Relaxed structures: Ti3VC3

In Ti3VC3, one Ti atom in 12 (site 2 of 2) was replaced by Hf or Ta. All runs used one cell of 28 atoms, in which the atoms and the lattice relaxed.

Ti3VC3 (Cmcm), relaxed in HSEsol:
{"group": "Cmcm", "cell": {"a": 8.138, "b": 8.56, "c": 4.325}, "sites": [["C", "4c", 0, 0.1275, 0.25], ["C", "8g", 0.2382, 0.3755, 0.25], ["Ti", "4c", 0, 0.1126, 0.75], ["Ti", "8g", 0.2444, 0.3767, 0.75], ["V", "4c", 0, 0.3498, 0.25]]}

Hf substituting for Ti (site 2 of 2) in Ti3VC3 (Cmcm), 1 in 12, relaxed in r2SCAN:
28
Lattice="4.1303 -4.3672 4.3916 4.1359 4.3727 4.3916 -4.1359 -4.3727 4.3916" pbc="T T T"
Ti 0.001 -0.983 1.098
C 1.978 -3.277 3.294
V 0.008 -3.059 3.294
C 0.026 -1.11 3.294
Ti 2.121 -1.077 3.294
C 2.166 1.085 3.294
C -1.975 -5.459 5.495
Ti -2.034 -3.306 5.505
Ti 2.033 -3.275 5.471
C 4.131 -3.263 5.492
V 4.127 -1.312 5.529
C 2.161 -1.086 5.484
Ti 0.001 -0.983 5.489
Ti 2.102 1.067 5.474
Hf 1.936 -5.446 7.685
Ti 4.137 -3.384 7.685
C 1.972 -3.229 7.685
V 0 -3.044 7.685
C 0.001 -1.103 7.685
Ti 2.102 -1.081 7.685
Ti 6.176 -1.076 7.685
C 2.176 1.043 7.685
V 4.127 -1.312 9.841
C 6.097 -1.08 9.826
C 1.961 -5.452 9.936
Ti 2.033 -3.275 9.9
C 4.131 -3.263 9.878
Ti 4.129 -3.4 12.077

Hf substituting for Ti (site 2 of 2) in Ti3VC3 (Cmcm), 1 in 12, relaxed in PBEsol:
28
Lattice="4.1223 -4.325 4.339 4.1275 4.3301 4.339 -4.1275 -4.3301 4.339" pbc="T T T"
Ti 0.001 -0.982 1.085
V 0.007 -3.063 3.254
C 0.027 -1.105 3.254
Ti 2.104 -1.072 3.254
C 2.154 1.073 3.254
C -1.979 -5.405 5.429
Ti -2.044 -3.268 5.439
Ti 2.043 -3.239 5.407
C 4.123 -3.227 5.427
C 2.149 -1.075 5.419
Ti 0.001 -0.982 5.423
Ti 2.084 1.062 5.409
V 4.118 -1.268 5.47
Hf 1.947 -5.397 7.593
Ti 4.13 -3.345 7.593
C 1.977 -3.196 7.593
V -0.001 -3.043 7.593
C 0.001 -1.097 7.593
Ti 2.083 -1.074 7.593
Ti 6.174 -1.07 7.593
C 2.163 1.029 7.593
C 6.111 1.084 7.593
V 4.118 -1.268 9.716
C 6.094 -1.069 9.707
C 1.966 -5.399 9.818
Ti 2.043 -3.239 9.779
C 4.123 -3.227 9.76
Ti 4.121 -3.359 11.932

Hf substituting for Ti (site 2 of 2) in Ti3VC3 (Cmcm), 1 in 12, relaxed in HSE06:
28
Lattice="4.0896 -4.3531 4.3898 4.0944 4.3579 4.3898 -4.0944 -4.3579 4.3898" pbc="T T T"
Ti 0 -0.97 1.099
C 1.952 -3.263 3.292
V 0.01 -3.02 3.292
C 0.03 -1.109 3.292
Ti 2.117 -1.068 3.292
C 2.153 1.082 3.292
C -1.95 -5.444 5.493
Ti -1.997 -3.3 5.502
Ti 1.996 -3.269 5.468
C 4.09 -3.251 5.49
V 4.086 -1.338 5.531
C 2.144 -1.086 5.482
Ti 0 -0.97 5.486
Ti 2.097 1.058 5.473
Hf 1.893 -5.424 7.682
Ti 4.096 -3.381 7.682
C 1.946 -3.21 7.682
V 0.002 -3.002 7.682
C 0.003 -1.1 7.682
Ti 2.096 -1.073 7.682
Ti 6.103 -1.069 7.682
C 2.16 1.038 7.682
V 4.086 -1.338 9.833
C 6.029 -1.079 9.817
C 1.935 -5.437 9.937
Ti 1.996 -3.269 9.896
C 4.09 -3.251 9.874
Ti 4.091 -3.398 12.072

Hf substituting for Ti (site 2 of 2) in Ti3VC3 (Cmcm), 1 in 12, relaxed in HSEsol:
28
Lattice="4.065 -4.3226 4.3609 4.0697 4.3273 4.3609 -4.0697 -4.3273 4.3609" pbc="T T T"
Ti 0 -0.966 1.091
C 1.941 -3.241 3.271
V 0.01 -3.005 3.271
C 0.03 -1.102 3.271
Ti 2.106 -1.062 3.271
C 2.138 1.076 3.271
Ti 1.982 -3.246 5.433
C 2.13 -1.078 5.445
Ti 0 -0.966 5.45
Ti 2.086 1.052 5.437
C -1.94 -5.405 5.457
Ti -1.984 -3.275 5.466
C 4.066 -3.227 5.454
V 4.061 -1.322 5.491
Hf 1.88 -5.387 7.632
Ti 4.071 -3.356 7.632
C 1.936 -3.187 7.632
V 0.002 -2.988 7.632
C 0.003 -1.093 7.632
Ti 2.086 -1.066 7.632
Ti 6.065 -1.063 7.632
C 2.147 1.03 7.632
Ti 1.982 -3.246 9.83
C 4.066 -3.227 9.809
V 4.061 -1.322 9.773
C 5.995 -1.072 9.752
C 1.925 -5.399 9.872
Ti 4.066 -3.373 11.993

Ta substituting for Ti (site 2 of 2) in Ti3VC3 (Cmcm), 1 in 12, relaxed in r2SCAN:
28
Lattice="4.1341 -4.3313 4.3727 4.1409 4.3379 4.3727 -4.1409 -4.3379 4.3727" pbc="T T T"
Ti 0.001 -0.983 1.089
V 0.005 -3.062 3.28
C 0.002 -1.101 3.28
Ti 2.092 -1.071 3.28
C 2.166 1.077 3.279
C -1.978 -5.413 5.469
Ti -2.044 -3.269 5.476
Ti 2.04 -3.249 5.452
C 4.135 -3.231 5.468
V 4.131 -1.28 5.475
C 2.163 -1.075 5.463
Ti 0.001 -0.983 5.47
Ti 2.097 1.069 5.456
Ta 2.005 -5.406 7.652
Ti 4.139 -3.343 7.652
C 1.979 -3.237 7.652
V -0.006 -3.054 7.652
C 0 -1.102 7.652
Ti 2.092 -1.074 7.652
Ti 6.185 -1.07 7.652
C 2.165 1.061 7.652
C 6.119 1.083 7.652
C 4.135 -3.231 9.836
V 4.131 -1.28 9.83
C 6.115 -1.071 9.822
C 1.974 -5.408 9.855
Ti 2.04 -3.249 9.852
Ti 4.134 -3.347 12.025

Ta substituting for Ti (site 2 of 2) in Ti3VC3 (Cmcm), 1 in 12, relaxed in PBEsol:
28
Lattice="4.1311 -4.2888 4.3182 4.1383 4.2957 4.3182 -4.1383 -4.2957 4.3182" pbc="T T T"
Ti 0.001 -0.983 1.075
V 0.006 -3.067 3.239
C 0.006 -1.096 3.239
Ti 2.077 -1.065 3.239
C 2.157 1.066 3.239
C -1.986 -5.359 5.4
Ti -2.06 -3.233 5.406
Ti 2.055 -3.214 5.386
C 4.131 -3.194 5.4
V 4.127 -1.233 5.408
C 2.153 -1.063 5.396
Ti 0.001 -0.983 5.402
Ti 2.078 1.063 5.389
Ta 2.022 -5.357 7.557
Ti 4.137 -3.3 7.557
C 1.986 -3.201 7.557
V -0.006 -3.057 7.557
C 0 -1.096 7.557
Ti 2.074 -1.067 7.557
Ti 6.195 -1.063 7.557
C 2.156 1.046 7.557
C 6.123 1.072 7.557
C 1.98 -5.355 9.737
Ti 2.055 -3.214 9.727
C 4.131 -3.194 9.714
V 4.127 -1.233 9.705
C 6.119 -1.06 9.695
Ti 4.13 -3.306 11.875

Ta substituting for Ti (site 2 of 2) in Ti3VC3 (Cmcm), 1 in 12, relaxed in HSE06:
28
Lattice="4.0873 -4.3182 4.3729 4.0933 4.3241 4.3729 -4.0933 -4.3241 4.3729" pbc="T T T"
Ti 0 -0.971 1.091
V 0.004 -3.016 3.28
C 0.005 -1.098 3.28
Ti 2.092 -1.062 3.28
C 2.148 1.076 3.28
C -1.95 -5.399 5.47
Ti -2.001 -3.264 5.476
Ti 1.996 -3.243 5.451
C 4.088 -3.221 5.469
V 4.085 -1.309 5.476
C 2.144 -1.075 5.463
Ti 0 -0.971 5.469
Ti 2.093 1.06 5.456
Ta 1.955 -5.385 7.653
Ti 4.092 -3.344 7.653
C 1.952 -3.219 7.653
V -0.004 -3.013 7.653
C 0.001 -1.101 7.653
Ti 2.088 -1.067 7.653
Ti 6.099 -1.062 7.653
C 2.146 1.057 7.653
C 6.043 1.082 7.653
C 4.088 -3.221 9.836
V 4.085 -1.309 9.829
C 6.038 -1.07 9.819
C 1.944 -5.394 9.859
Ti 1.996 -3.243 9.854
Ti 4.088 -3.348 12.025

Ta substituting for Ti (site 2 of 2) in Ti3VC3 (Cmcm), 1 in 12, relaxed in HSEsol:
28
Lattice="4.0646 -4.2891 4.3433 4.0706 4.295 4.3433 -4.0706 -4.295 4.3433" pbc="T T T"
Ti 0 -0.967 1.084
V 0.004 -3.003 3.257
C 0.007 -1.09 3.257
Ti 2.082 -1.056 3.258
C 2.134 1.069 3.257
C -1.941 -5.363 5.433
Ti -1.99 -3.24 5.439
Ti 1.985 -3.221 5.414
C 4.065 -3.198 5.432
V 4.062 -1.293 5.44
C 2.13 -1.068 5.426
Ti 0 -0.967 5.431
Ti 2.081 1.055 5.42
Ta 1.943 -5.35 7.601
Ti 4.069 -3.32 7.601
C 1.943 -3.196 7.601
V -0.003 -3 7.601
C 0.001 -1.094 7.601
Ti 2.077 -1.06 7.601
Ti 6.065 -1.056 7.601
C 2.133 1.048 7.601
C 6.012 1.075 7.601
C 1.935 -5.358 9.794
Ti 1.985 -3.221 9.787
C 4.065 -3.198 9.769
V 4.062 -1.293 9.762
C 6.006 -1.063 9.751
Ti 4.065 -3.323 11.944
